Relaxed structures: Na3Ba3Sb2Bi

In Na3Ba3Sb2Bi, a fraction x of the Ba atoms was replaced by Ca. Every composition used one cell of 9 atoms with 3 of these sites, and the atoms and the lattice relaxed.

Na3Ba2CaSb2Bi (Amm2), relaxed in PBEsol (VASP):
{"group": "Amm2", "cell": {"a": 4.932, "b": 14.107, "c": 8.425}, "sites": [["Ba", "4e", 0.5, 0.2121, 0.2149], ["Bi", "2b", 0.5, 0, 0.9854], ["Ca", "2b", 0.5, 0, 0.5853], ["Na", "2a", 0, 0, 0.2411], ["Na", "4d", 0, 0.1214, 0.8747], ["Sb", "4d", 0, 0.1576, 0.5045]]}

Na3Ba2CaSb2Bi (Amm2), relaxed in r2SCAN (VASP):
{"group": "Amm2", "cell": {"a": 4.974, "b": 14.28, "c": 8.521}, "sites": [["Ba", "4e", 0.5, 0.2118, 0.2147], ["Bi", "2b", 0.5, 0, 0.9844], ["Ca", "2b", 0.5, 0, 0.5869], ["Na", "2a", 0, 0, 0.2407], ["Na", "4d", 0, 0.121, 0.8747], ["Sb", "4d", 0, 0.1573, 0.5045]]}

Na3BaCa2Sb2Bi (Amm2), relaxed in PBEsol (VASP):
{"group": "Amm2", "cell": {"a": 4.818, "b": 14.335, "c": 7.978}, "sites": [["Ba", "2b", 0.5, 0, 0.5711], ["Bi", "2b", 0.5, 0, 0.0147], ["Ca", "4e", 0.5, 0.2096, 0.2065], ["Na", "2a", 0, 0, 0.2478], ["Na", "4d", 0, 0.122, 0.8808], ["Sb", "4d", 0, 0.1746, 0.496]]}

Na3BaCa2Sb2Bi (Amm2), relaxed in r2SCAN (VASP):
{"group": "Amm2", "cell": {"a": 4.855, "b": 14.488, "c": 8.062}, "sites": [["Ba", "2b", 0.5, 0, 0.5713], ["Bi", "2b", 0.5, 0, 0.0157], ["Ca", "4e", 0.5, 0.2088, 0.2053], ["Na", "2a", 0, 0, 0.2476], ["Na", "4d", 0, 0.1218, 0.8814], ["Sb", "4d", 0, 0.1751, 0.496]]}

Na3Ca3Sb2Bi (P-62m), relaxed in HSE06 (VASP):
{"group": "P-62m", "cell": {"a": 8.053, "c": 4.726}, "sites": [["Bi", "1b", 0, 0, 0.5], ["Ca", "3g", 0, 0.5807, 0.5], ["Na", "3f", 0, 0.2456, 0], ["Sb", "2c", "1/3", "2/3", 0]]}

Na3Ca3Sb2Bi (P-62m), relaxed in r2SCAN (VASP):
{"group": "P-62m", "cell": {"a": 8.044, "c": 4.727}, "sites": [["Bi", "1b", 0, 0, 0.5], ["Ca", "3g", 0, 0.5807, 0.5], ["Na", "3f", 0, 0.2451, 0], ["Sb", "2c", "1/3", "2/3", 0]]}
